Relaxed structures: Ba2Cu3O5

One point defect at a time was put into Ba2Cu3O5: O vacancy (site 3 of 3); Cu vacancy (site 2 of 2). The perfect cell has 50 atoms. Its lattice was held, and the atoms relaxed.

A neutral O vacancy (site 3 of 3) in Ba2Cu3O5 (Cmmm), 50-atom cell, relaxed in r2SCAN:
49
Lattice="-3.9803 0 -7.7158 7.9607 0 -3.8579 1.9902 -9.7272 3.8579" pbc="T T T"
O 3.851 -0.134 -9.661
O 0.13 -0.134 -9.628
Ba 5.965 -7.709 -7.724
Ba -0.022 -2.007 -7.657
Ba 4.009 -1.996 -7.674
Cu 3.98 -9.671 -5.787
O 0.03 -7.766 -5.785
O 3.98 -7.622 -5.787
Cu -0.007 -5.877 -5.785
Cu 3.98 -5.794 -5.787
O -2.06 -5.718 -5.779
O 2.006 -5.707 -5.793
O 5.955 -5.707 -5.781
O -0.054 -4.005 -5.779
O 3.98 -3.943 -5.787
Cu -2.027 -3.845 -5.783
Cu 1.971 -3.848 -5.791
Cu 5.989 -3.848 -5.783
O -1.989 -1.97 -5.805
O 1.99 -1.966 -5.782
O 5.971 -1.966 -5.792
Cu -2.013 -0.01 -5.795
O -0.019 -0.003 -5.791
O 3.98 -0.008 -5.787
Ba 5.96 -7.737 -3.865
Ba 0 -1.998 -3.858
Ba 3.952 -1.996 -3.9
Ba 1.996 -7.709 -3.85
Cu 3.97 -9.715 -1.932
Cu 7.971 -9.715 -1.926
O -0.03 -7.766 -1.931
O 3.946 -7.765 -1.927
O 7.995 -7.765 -1.931
Cu 0.007 -5.877 -1.93
Cu 4.016 -5.863 -1.928
O 5.971 -5.9 -1.929
Cu 7.925 -5.863 -1.93
O 2.06 -5.718 -1.937
O 0.054 -4.005 -1.937
O 4.085 -3.954 -1.933
O 7.856 -3.954 -1.925
Cu 5.971 -3.922 -1.929
Cu 2.027 -3.845 -1.933
O 1.989 -1.97 -1.911
O 0.019 -0.003 -1.925
Cu 2.013 -0.01 -1.921
Ba 0.022 -2.007 -0.059
Ba 1.99 -7.714 0
Ba 5.981 -7.737 0.007

A neutral O vacancy (site 3 of 3) in Ba2Cu3O5 (Cmmm), 50-atom cell, relaxed in PBEsol:
49
Lattice="-3.9604 0 -7.6327 7.9209 0 -3.8163 1.9802 -9.6696 3.8163" pbc="T T T"
O 3.831 -0.149 -9.558
O 0.129 -0.149 -9.524
Ba -0.024 -1.992 -7.571
Ba 3.991 -1.982 -7.589
Cu 3.96 -9.608 -5.725
O 0.032 -7.73 -5.723
O 3.96 -7.593 -5.725
Cu -0.007 -5.849 -5.723
Cu 3.96 -5.766 -5.725
O -2.044 -5.684 -5.716
O 1.991 -5.677 -5.732
O 5.93 -5.677 -5.717
O -0.053 -3.982 -5.716
O 3.96 -3.918 -5.725
Cu -2.018 -3.816 -5.721
Cu 1.959 -3.82 -5.73
Cu 5.962 -3.82 -5.719
O -1.974 -1.948 -5.744
O 1.984 -1.945 -5.718
O 5.937 -1.945 -5.731
Cu -2.007 -0.008 -5.733
O -0.019 -0.001 -5.728
O 3.96 -0.006 -5.725
Ba 3.93 -1.982 -3.86
Ba -1.986 -7.665 -3.826
Ba 1.986 -7.665 -3.806
Ba 5.931 -7.693 -3.821
Ba 0 -1.981 -3.816
Cu 3.951 -9.657 -1.913
Cu 7.931 -9.657 -1.903
O -0.032 -7.73 -1.909
O 3.923 -7.724 -1.908
O 7.958 -7.724 -1.909
O 5.941 -5.861 -1.908
Cu 0.007 -5.849 -1.91
Cu 3.994 -5.829 -1.907
Cu 7.888 -5.829 -1.909
O 2.044 -5.684 -1.917
O 0.053 -3.982 -1.917
O 4.063 -3.926 -1.911
Cu 5.941 -3.889 -1.908
O 7.818 -3.926 -1.905
Cu 2.018 -3.816 -1.912
O 1.974 -1.948 -1.888
O 0.019 -0.001 -1.905
Cu 2.007 -0.008 -1.9
Ba 0.024 -1.992 -0.061
Ba 1.98 -7.671 0
Ba 5.95 -7.693 0.005

A neutral Cu vacancy (site 2 of 2) in Ba2Cu3O5 (Cmmm), 50-atom cell, relaxed in r2SCAN:
49
Lattice="-3.9803 0 -7.7158 7.9607 0 -3.8579 1.9902 -9.7272 3.8579" pbc="T T T"
O 4.226 -4.014 -9.642
O 1.99 -1.707 -9.645
Ba 0.074 -2.094 -7.796
Ba 3.912 -2.077 -7.788
O 1.984 -9.711 -5.769
O 5.976 -9.711 -5.805
Cu 3.98 -9.638 -5.787
O -0.006 -7.778 -5.783
O 3.98 -7.737 -5.787
Cu 0.045 -5.89 -5.763
Cu 3.98 -5.859 -5.787
O -1.9 -5.736 -5.78
O 5.977 -5.716 -5.827
O 0 -4.012 -5.752
O 3.98 -4.006 -5.787
Cu -1.904 -3.885 -5.779
Cu 5.955 -3.842 -5.841
O -1.969 -1.993 -5.809
O 2.023 -1.951 -5.751
O 5.938 -1.951 -5.822
Cu -1.983 -0.014 -5.807
O 0.013 -0.003 -5.794
O 1.984 -5.716 -5.747
Cu 2.006 -3.842 -5.732
Ba -1.999 -7.739 -3.881
Ba 0 -1.957 -3.858
Ba 1.999 -7.739 -3.835
Ba 5.976 -7.702 -3.831
Ba 4.049 -2.077 -3.786
Ba 7.886 -2.094 -3.778
Cu -0.045 -5.89 -1.953
O 0 -4.012 -1.964
Cu 4.001 -9.725 -1.919
O 5.971 -9.715 -1.929
Cu 7.94 -9.725 -1.939
O 0.006 -7.778 -1.933
O 3.949 -7.747 -1.925
O 7.992 -7.747 -1.933
Cu 4.049 -5.827 -1.932
O 5.971 -5.816 -1.929
Cu 7.892 -5.827 -1.926
O 1.9 -5.736 -1.936
O 3.734 -4.014 -1.931
Cu 1.904 -3.885 -1.937
O 1.969 -1.993 -1.906
O -0.013 -0.003 -1.922
Cu 1.983 -0.014 -1.909
Ba 1.99 -7.706 0
Ba 5.965 -7.702 -0.027

A neutral Cu vacancy (site 2 of 2) in Ba2Cu3O5 (Cmmm), 50-atom cell, relaxed in PBEsol:
49
Lattice="-3.9604 0 -7.6327 7.9209 0 -3.8163 1.9802 -9.6696 3.8163" pbc="T T T"
O 4.194 -3.983 -9.535
O 1.98 -1.71 -9.541
Ba 0.072 -2.076 -7.711
Ba 3.894 -2.056 -7.702
O 5.938 -5.679 -5.764
Cu 5.929 -3.809 -5.784
O 5.902 -1.928 -5.759
O 1.97 -9.66 -5.703
O 5.951 -9.66 -5.746
Cu 3.96 -9.584 -5.725
O 3.96 -7.692 -5.725
Cu 0.045 -5.865 -5.699
Cu 3.96 -5.826 -5.725
O -1.904 -5.703 -5.715
O 1.982 -5.679 -5.685
O 0.004 -3.991 -5.689
O 3.96 -3.978 -5.725
Cu -1.895 -3.852 -5.712
Cu 1.992 -3.809 -5.665
O -1.965 -1.967 -5.747
O 2.019 -1.928 -5.69
Cu -1.972 -0.015 -5.745
O 0.013 -0.007 -5.733
Ba -1.989 -7.697 -3.836
Ba 1.989 -7.697 -3.797
Ba 5.947 -7.665 -3.793
Ba 0 -1.94 -3.816
Ba 4.027 -2.056 -3.747
Ba 7.849 -2.076 -3.738
Cu 3.98 -9.662 -1.899
Cu 7.901 -9.662 -1.918
O 5.941 -9.647 -1.908
O 0.015 -7.744 -1.909
O 3.91 -7.705 -1.906
O 7.972 -7.705 -1.91
Cu -0.045 -5.865 -1.934
Cu 4.027 -5.794 -1.913
O 5.941 -5.822 -1.908
Cu 7.854 -5.794 -1.903
O 1.904 -5.703 -1.918
O -0.004 -3.991 -1.944
O 3.726 -3.983 -1.914
Cu 1.895 -3.852 -1.92
O 1.965 -1.967 -1.885
O -0.013 -0.007 -1.9
Cu 1.972 -0.015 -1.888
Ba 1.98 -7.661 0
Ba 5.935 -7.665 -0.023
O 3.945 -7.744 1.909
